Relaxed structures: MgGa

In MgGa, every Mg atom was replaced by Al, Ag or In. Each began in the structure of MgGa, and the atoms and the lattice relaxed within its symmetry.

MgGa (P-6m2), relaxed in PBEsol (VASP):
{"group": "P-6m2", "cell": {"a": 3.145, "c": 4.473}, "sites": [["Ga", "1d", "1/3", "2/3", 0.5], ["Mg", "1a", 0, 0, 0]]}

MgGa (P-6m2), relaxed in vdW-DF3-opt1 (Quantum ESPRESSO):
{"group": "P-6m2", "cell": {"a": 3.161, "c": 4.448}, "sites": [["Ga", "1d", "1/3", "2/3", 0.5], ["Mg", "1a", 0, 0, 0]]}

AlGa (P-6m2), relaxed in r2SCAN (VASP):
{"group": "P-6m2", "cell": {"a": 2.842, "c": 4.759}, "sites": [["Al", "1a", 0, 0, 0], ["Ga", "1d", "1/3", "2/3", 0.5]]}

AlGa (P-6m2), relaxed in PBEsol (VASP):
{"group": "P-6m2", "cell": {"a": 2.855, "c": 4.777}, "sites": [["Al", "1a", 0, 0, 0], ["Ga", "1d", "1/3", "2/3", 0.5]]}

AlGa (P-6m2), relaxed in vdW-DF3-opt1 (Quantum ESPRESSO):
{"group": "P-6m2", "cell": {"a": 2.868, "c": 4.841}, "sites": [["Al", "1a", 0, 0, 0], ["Ga", "1d", "1/3", "2/3", 0.5]]}

AgGa (P-6m2), relaxed in r2SCAN (VASP) (doubtful):
{"group": "P-6m2", "cell": {"a": 2.973, "c": 4.438}, "sites": [["Ag", "1a", 0, 0, 0], ["Ga", "1d", "1/3", "2/3", 0.5]]}

AgGa (P-6m2), relaxed in PBEsol (VASP):
{"group": "P-6m2", "cell": {"a": 2.95, "c": 4.39}, "sites": [["Ag", "1a", 0, 0, 0], ["Ga", "1d", "1/3", "2/3", 0.5]]}

AgGa (P-6m2), relaxed in vdW-DF3-opt1 (Quantum ESPRESSO):
{"group": "P-6m2", "cell": {"a": 2.971, "c": 4.414}, "sites": [["Ag", "1a", 0, 0, 0], ["Ga", "1d", "1/3", "2/3", 0.5]]}

InGa (P-6m2), unstable to distortion according to a learned potential, relaxed in r2SCAN (VASP):
{"group": "P-6m2", "cell": {"a": 3.267, "c": 4.9}, "sites": [["Ga", "1d", "1/3", "2/3", 0.5], ["In", "1a", 0, 0, 0]]}

InGa (P-6m2), unstable to distortion according to a learned potential, relaxed in PBEsol (VASP):
{"group": "P-6m2", "cell": {"a": 3.229, "c": 4.897}, "sites": [["Ga", "1d", "1/3", "2/3", 0.5], ["In", "1a", 0, 0, 0]]}

InGa (P-6m2), unstable to distortion according to a learned potential, relaxed in vdW-DF3-opt1 (Quantum ESPRESSO):
{"group": "P-6m2", "cell": {"a": 3.262, "c": 4.908}, "sites": [["Ga", "1d", "1/3", "2/3", 0.5], ["In", "1a", 0, 0, 0]]}

AlGa (P-6m2), held on the lattice of MgGa, relaxed in r2SCAN (VASP):
{"group": "P-6m2", "cell": {"a": 3.156, "c": 4.456}, "sites": [["Al", "1a", 0, 0, 0], ["Ga", "1d", "1/3", "2/3", 0.5]]}

AlGa (P-6m2), held on the lattice of MgGa, relaxed in PBEsol (VASP):
{"group": "P-6m2", "cell": {"a": 3.145, "c": 4.473}, "sites": [["Al", "1a", 0, 0, 0], ["Ga", "1d", "1/3", "2/3", 0.5]]}

AlGa (P-6m2), held on the lattice of MgGa, relaxed in vdW-DF3-opt1 (Quantum ESPRESSO):
{"group": "P-6m2", "cell": {"a": 3.161, "c": 4.448}, "sites": [["Al", "1a", 0, 0, 0], ["Ga", "1d", "1/3", "2/3", 0.5]]}
